Relaxed structures: NbZn15Se16

A second Nb atom was put on Zn sites at different distances from the first, in Nb-doped ZnSe. All runs used one cell of 32 atoms, in which the atoms and the lattice relaxed.

NbZn15Se16 (I-43m), spin-polarized, relaxed in PBEsol:
{"group": "I-43m", "cell": {"a": 11.316}, "sites": [["Nb", "2a", 0, 0, 0], ["Se", "8c", 0.128, 0.128, 0.872], ["Se", "24g", 0.1241, 0.1241, 0.3745], ["Zn", "6b", 0, 0, 0.5], ["Zn", "24g", 0.0001, 0.2523, 0.7477]]}

NbZn7Se8 (Cm), close pair, spin-polarized, relaxed in PBEsol:
{"group": "Cm", "cell": {"a": 11.512, "b": 15.966, "c": 9.827, "beta": 125.85}, "sites": [["Nb", "2a", 0.2668, 0.5, 0.5248], ["Nb", "2a", 0.4921, 0.5, 0.9758], ["Se", "2a", 0.0336, 0, 0.7503], ["Se", "2a", 0.2498, 0.5, 0.2497], ["Se", "2a", 0.2503, 0, 0.2505], ["Se", "2a", 0.4969, 0, 0.75], ["Se", "4b", 0.1193, 0.3738, 0.5041], ["Se", "4b", 0.1253, 0.1264, 0.4943], ["Se", "4b", 0.2488, 0.25, 0.25], ["Se", "4b", 0.3651, 0.3737, 0.9957], ["Se", "4b", 0.381, 0.1264, 0.0057], ["Se", "4b", 0.495, 0.2537, 0.7499], ["Zn", "2a", 0.2497, 0, 0.5001], ["Zn", "2a", 0.4997, 0, 0.0001], ["Zn", "4b", 0, 0.2475, 0.0031], ["Zn", "4b", 0.1148, 0.3727, 0.7499], ["Zn", "4b", 0.1388, 0.1342, 0.75], ["Zn", "4b", 0.2468, 0.2525, 0.4968], ["Zn", "4b", 0.3728, 0.1256, 0.2499], ["Zn", "4b", 0.3729, 0.3744, 0.25]]}

NbZn7Se8 (P-4m2), far pair, spin-polarized, relaxed in PBEsol:
{"group": "P-4m2", "cell": {"a": 8.056, "c": 5.667}, "sites": [["Nb", "1a", 0, 0, 0], ["Se", "4j", 0, 0.2574, 0.7393], ["Se", "4k", 0.251, 0.5, 0.2462], ["Zn", "1b", 0.5, 0.5, 0], ["Zn", "2g", 0, 0.5, 0.0013], ["Zn", "4i", 0.2546, 0.2546, 0.5]]}

NbZn7Se8 (P-4m2), far pair, spin-polarized, relaxed in r2SCAN:
{"group": "P-4m2", "cell": {"a": 8.108, "c": 5.709}, "sites": [["Nb", "1a", 0, 0, 0], ["Se", "4j", 0, 0.2595, 0.737], ["Se", "4k", 0.2512, 0.5, 0.2457], ["Zn", "1b", 0.5, 0.5, 0], ["Zn", "2g", 0, 0.5, 0.0007], ["Zn", "4i", 0.2549, 0.2549, 0.5]]}
